Relaxed structures: NbWS3Se

In NbWS3Se, every Nb atom was replaced by Ti, V, Ta or Re. Each began in the structure of NbWS3Se, and the atoms and the lattice relaxed within its symmetry.

NbWS3Se (P3m1), relaxed in r2SCAN+D3(BJ):
{"group": "P3m1", "cell": {"a": 3.282, "c": 24.823}, "sites": [["Nb", "1b", "1/3", "2/3", 0.6256], ["Nb", "1c", "2/3", "1/3", 0.8722], ["S", "1b", "1/3", "2/3", 0.4408], ["S", "1b", "1/3", "2/3", 0.8093], ["S", "1b", "1/3", "2/3", 0.9356], ["S", "1c", "2/3", "1/3", 0.1873], ["S", "1c", "2/3", "1/3", 0.5624], ["S", "1c", "2/3", "1/3", 0.6886], ["Se", "1b", "1/3", "2/3", 0.3126], ["Se", "1c", "2/3", "1/3", 0.0589], ["W", "1b", "1/3", "2/3", 0.1266], ["W", "1c", "2/3", "1/3", 0.3802]]}

NbWS3Se (P3m1), relaxed in rVV10:
{"group": "P3m1", "cell": {"a": 3.328, "c": 25.003}, "sites": [["Nb", "1b", "1/3", "2/3", 0.6256], ["Nb", "1c", "2/3", "1/3", 0.8721], ["S", "1b", "1/3", "2/3", 0.4416], ["S", "1b", "1/3", "2/3", 0.8088], ["S", "1b", "1/3", "2/3", 0.9359], ["S", "1c", "2/3", "1/3", 0.1879], ["S", "1c", "2/3", "1/3", 0.5619], ["S", "1c", "2/3", "1/3", 0.6891], ["Se", "1b", "1/3", "2/3", 0.3119], ["Se", "1c", "2/3", "1/3", 0.058], ["W", "1b", "1/3", "2/3", 0.1268], ["W", "1c", "2/3", "1/3", 0.3805]]}

NbWS3Se (P3m1), relaxed in HSE06+D3(BJ):
{"group": "P3m1", "cell": {"a": 3.224, "c": 23.926}, "sites": [["Nb", "1b", "1/3", "2/3", 0.6257], ["Nb", "1c", "2/3", "1/3", 0.8724], ["S", "1b", "1/3", "2/3", 0.4429], ["S", "1b", "1/3", "2/3", 0.8071], ["S", "1b", "1/3", "2/3", 0.9381], ["S", "1c", "2/3", "1/3", 0.1899], ["S", "1c", "2/3", "1/3", 0.56], ["S", "1c", "2/3", "1/3", 0.6912], ["Se", "1b", "1/3", "2/3", 0.3095], ["Se", "1c", "2/3", "1/3", 0.0564], ["W", "1b", "1/3", "2/3", 0.1269], ["W", "1c", "2/3", "1/3", 0.3798]]}

TiWS3Se (P3m1), relaxed in r2SCAN+D3(BJ):
{"group": "P3m1", "cell": {"a": 3.276, "c": 24.701}, "sites": [["S", "1b", "1/3", "2/3", 0.4422], ["S", "1b", "1/3", "2/3", 0.8106], ["S", "1b", "1/3", "2/3", 0.9325], ["S", "1c", "2/3", "1/3", 0.1871], ["S", "1c", "2/3", "1/3", 0.565], ["S", "1c", "2/3", "1/3", 0.687], ["Se", "1b", "1/3", "2/3", 0.3131], ["Se", "1c", "2/3", "1/3", 0.0579], ["Ti", "1b", "1/3", "2/3", 0.6261], ["Ti", "1c", "2/3", "1/3", 0.8712], ["W", "1b", "1/3", "2/3", 0.126], ["W", "1c", "2/3", "1/3", 0.3812]]}

TiWS3Se (P3m1), relaxed in rVV10:
{"group": "P3m1", "cell": {"a": 3.322, "c": 24.831}, "sites": [["S", "1b", "1/3", "2/3", 0.4433], ["S", "1b", "1/3", "2/3", 0.81], ["S", "1b", "1/3", "2/3", 0.9327], ["S", "1c", "2/3", "1/3", 0.1876], ["S", "1c", "2/3", "1/3", 0.5648], ["S", "1c", "2/3", "1/3", 0.6874], ["Se", "1b", "1/3", "2/3", 0.3126], ["Se", "1c", "2/3", "1/3", 0.0567], ["Ti", "1b", "1/3", "2/3", 0.6263], ["Ti", "1c", "2/3", "1/3", 0.8709], ["W", "1b", "1/3", "2/3", 0.126], ["W", "1c", "2/3", "1/3", 0.3818]]}

TiWS3Se (P3m1), relaxed in HSE06+D3(BJ):
{"group": "P3m1", "cell": {"a": 3.225, "c": 23.857}, "sites": [["S", "1b", "1/3", "2/3", 0.4439], ["S", "1b", "1/3", "2/3", 0.8093], ["S", "1b", "1/3", "2/3", 0.935], ["S", "1c", "2/3", "1/3", 0.1898], ["S", "1c", "2/3", "1/3", 0.5629], ["S", "1c", "2/3", "1/3", 0.6885], ["Se", "1b", "1/3", "2/3", 0.3101], ["Se", "1c", "2/3", "1/3", 0.0559], ["Ti", "1b", "1/3", "2/3", 0.6257], ["Ti", "1c", "2/3", "1/3", 0.8718], ["W", "1b", "1/3", "2/3", 0.1265], ["W", "1c", "2/3", "1/3", 0.3806]]}

VWS3Se (P3m1), spin-polarized, relaxed in r2SCAN+D3(BJ):
{"group": "P3m1", "cell": {"a": 3.204, "c": 24.701}, "sites": [["S", "1b", "1/3", "2/3", 0.4447], ["S", "1b", "1/3", "2/3", 0.8105], ["S", "1b", "1/3", "2/3", 0.9294], ["S", "1c", "2/3", "1/3", 0.1872], ["S", "1c", "2/3", "1/3", 0.5677], ["S", "1c", "2/3", "1/3", 0.6866], ["Se", "1b", "1/3", "2/3", 0.3135], ["Se", "1c", "2/3", "1/3", 0.0558], ["V", "1b", "1/3", "2/3", 0.6271], ["V", "1c", "2/3", "1/3", 0.8698], ["W", "1b", "1/3", "2/3", 0.125], ["W", "1c", "2/3", "1/3", 0.3827]]}

VWS3Se (P3m1), spin-polarized, relaxed in HSE06+D3(BJ):
{"group": "P3m1", "cell": {"a": 3.149, "c": 23.839}, "sites": [["S", "1b", "1/3", "2/3", 0.4464], ["S", "1b", "1/3", "2/3", 0.8094], ["S", "1b", "1/3", "2/3", 0.932], ["S", "1c", "2/3", "1/3", 0.1899], ["S", "1c", "2/3", "1/3", 0.5656], ["S", "1c", "2/3", "1/3", 0.6882], ["Se", "1b", "1/3", "2/3", 0.3102], ["Se", "1c", "2/3", "1/3", 0.0536], ["V", "1b", "1/3", "2/3", 0.6268], ["V", "1c", "2/3", "1/3", 0.8707], ["W", "1b", "1/3", "2/3", 0.1254], ["W", "1c", "2/3", "1/3", 0.3819]]}

TaWS3Se (P3m1), relaxed in r2SCAN+D3(BJ):
{"group": "P3m1", "cell": {"a": 3.277, "c": 24.923}, "sites": [["S", "1b", "1/3", "2/3", 0.4403], ["S", "1b", "1/3", "2/3", 0.8101], ["S", "1b", "1/3", "2/3", 0.9355], ["S", "1c", "2/3", "1/3", 0.1875], ["S", "1c", "2/3", "1/3", 0.5624], ["S", "1c", "2/3", "1/3", 0.6879], ["Se", "1b", "1/3", "2/3", 0.3123], ["Se", "1c", "2/3", "1/3", 0.0595], ["Ta", "1b", "1/3", "2/3", 0.6252], ["Ta", "1c", "2/3", "1/3", 0.8726], ["W", "1b", "1/3", "2/3", 0.127], ["W", "1c", "2/3", "1/3", 0.3798]]}

TaWS3Se (P3m1), relaxed in rVV10:
{"group": "P3m1", "cell": {"a": 3.324, "c": 25.079}, "sites": [["S", "1b", "1/3", "2/3", 0.4412], ["S", "1b", "1/3", "2/3", 0.8093], ["S", "1b", "1/3", "2/3", 0.9358], ["S", "1c", "2/3", "1/3", 0.1881], ["S", "1c", "2/3", "1/3", 0.562], ["S", "1c", "2/3", "1/3", 0.6885], ["Se", "1b", "1/3", "2/3", 0.3117], ["Se", "1c", "2/3", "1/3", 0.0585], ["Ta", "1b", "1/3", "2/3", 0.6253], ["Ta", "1c", "2/3", "1/3", 0.8723], ["W", "1b", "1/3", "2/3", 0.1271], ["W", "1c", "2/3", "1/3", 0.3802]]}

TaWS3Se (P3m1), relaxed in HSE06+D3(BJ):
{"group": "P3m1", "cell": {"a": 3.227, "c": 23.977}, "sites": [["S", "1b", "1/3", "2/3", 0.4424], ["S", "1b", "1/3", "2/3", 0.8074], ["S", "1b", "1/3", "2/3", 0.9381], ["S", "1c", "2/3", "1/3", 0.1901], ["S", "1c", "2/3", "1/3", 0.56], ["S", "1c", "2/3", "1/3", 0.6908], ["Se", "1b", "1/3", "2/3", 0.3094], ["Se", "1c", "2/3", "1/3", 0.057], ["Ta", "1b", "1/3", "2/3", 0.6255], ["Ta", "1c", "2/3", "1/3", 0.8726], ["W", "1b", "1/3", "2/3", 0.1272], ["W", "1c", "2/3", "1/3", 0.3795]]}

ReWS3Se (P3m1), spin-polarized, unstable to distortion according to a learned potential, relaxed in r2SCAN+D3(BJ):
{"group": "P3m1", "cell": {"a": 3.233, "c": 24.671}, "sites": [["Re", "1b", "1/3", "2/3", 0.6279], ["Re", "1c", "2/3", "1/3", 0.8692], ["S", "1b", "1/3", "2/3", 0.4446], ["S", "1b", "1/3", "2/3", 0.8084], ["S", "1b", "1/3", "2/3", 0.9294], ["S", "1c", "2/3", "1/3", 0.1867], ["S", "1c", "2/3", "1/3", 0.5678], ["S", "1c", "2/3", "1/3", 0.6887], ["Se", "1b", "1/3", "2/3", 0.3139], ["Se", "1c", "2/3", "1/3", 0.056], ["W", "1b", "1/3", "2/3", 0.1248], ["W", "1c", "2/3", "1/3", 0.3827]]}

ReWS3Se (P3m1), spin-polarized, unstable to distortion according to a learned potential, relaxed in rVV10:
{"group": "P3m1", "cell": {"a": 3.289, "c": 24.748}, "sites": [["Re", "1b", "1/3", "2/3", 0.628], ["Re", "1c", "2/3", "1/3", 0.869], ["S", "1b", "1/3", "2/3", 0.4458], ["S", "1b", "1/3", "2/3", 0.8081], ["S", "1b", "1/3", "2/3", 0.9295], ["S", "1c", "2/3", "1/3", 0.1872], ["S", "1c", "2/3", "1/3", 0.5676], ["S", "1c", "2/3", "1/3", 0.6889], ["Se", "1b", "1/3", "2/3", 0.3133], ["Se", "1c", "2/3", "1/3", 0.0547], ["W", "1b", "1/3", "2/3", 0.1247], ["W", "1c", "2/3", "1/3", 0.3833]]}

ReWS3Se (P3m1), spin-polarized, unstable to distortion according to a learned potential, relaxed in HSE06+D3(BJ):
{"group": "P3m1", "cell": {"a": 3.185, "c": 23.728}, "sites": [["Re", "1b", "1/3", "2/3", 0.6278], ["Re", "1c", "2/3", "1/3", 0.8698], ["S", "1b", "1/3", "2/3", 0.4466], ["S", "1b", "1/3", "2/3", 0.8068], ["S", "1b", "1/3", "2/3", 0.9323], ["S", "1c", "2/3", "1/3", 0.1894], ["S", "1c", "2/3", "1/3", 0.5653], ["S", "1c", "2/3", "1/3", 0.6907], ["Se", "1b", "1/3", "2/3", 0.3107], ["Se", "1c", "2/3", "1/3", 0.0535], ["W", "1b", "1/3", "2/3", 0.125], ["W", "1c", "2/3", "1/3", 0.3822]]}

TiWS3Se (P3m1), held on the lattice of NbWS3Se, relaxed in r2SCAN+D3(BJ):
{"group": "P3m1", "cell": {"a": 3.283, "c": 24.829}, "sites": [["S", "1b", "1/3", "2/3", 0.4419], ["S", "1b", "1/3", "2/3", 0.811], ["S", "1b", "1/3", "2/3", 0.9322], ["S", "1c", "2/3", "1/3", 0.1867], ["S", "1c", "2/3", "1/3", 0.5653], ["S", "1c", "2/3", "1/3", 0.6866], ["Se", "1b", "1/3", "2/3", 0.3135], ["Se", "1c", "2/3", "1/3", 0.0582], ["Ti", "1b", "1/3", "2/3", 0.6261], ["Ti", "1c", "2/3", "1/3", 0.8712], ["W", "1b", "1/3", "2/3", 0.126], ["W", "1c", "2/3", "1/3", 0.3812]]}

TiWS3Se (P3m1), held on the lattice of NbWS3Se, relaxed in rVV10:
{"group": "P3m1", "cell": {"a": 3.328, "c": 25.001}, "sites": [["S", "1b", "1/3", "2/3", 0.4428], ["S", "1b", "1/3", "2/3", 0.8105], ["S", "1b", "1/3", "2/3", 0.9324], ["S", "1c", "2/3", "1/3", 0.1872], ["S", "1c", "2/3", "1/3", 0.5651], ["S", "1c", "2/3", "1/3", 0.6869], ["Se", "1b", "1/3", "2/3", 0.313], ["Se", "1c", "2/3", "1/3", 0.0572], ["Ti", "1b", "1/3", "2/3", 0.6262], ["Ti", "1c", "2/3", "1/3", 0.871], ["W", "1b", "1/3", "2/3", 0.126], ["W", "1c", "2/3", "1/3", 0.3817]]}

TiWS3Se (P3m1), held on the lattice of NbWS3Se, relaxed in HSE06+D3(BJ):
{"group": "P3m1", "cell": {"a": 3.224, "c": 23.924}, "sites": [["S", "1b", "1/3", "2/3", 0.4436], ["S", "1b", "1/3", "2/3", 0.8095], ["S", "1b", "1/3", "2/3", 0.9349], ["S", "1c", "2/3", "1/3", 0.1898], ["S", "1c", "2/3", "1/3", 0.5629], ["S", "1c", "2/3", "1/3", 0.6883], ["Se", "1b", "1/3", "2/3", 0.3102], ["Se", "1c", "2/3", "1/3", 0.0562], ["Ti", "1b", "1/3", "2/3", 0.6256], ["Ti", "1c", "2/3", "1/3", 0.8719], ["W", "1b", "1/3", "2/3", 0.1266], ["W", "1c", "2/3", "1/3", 0.3805]]}
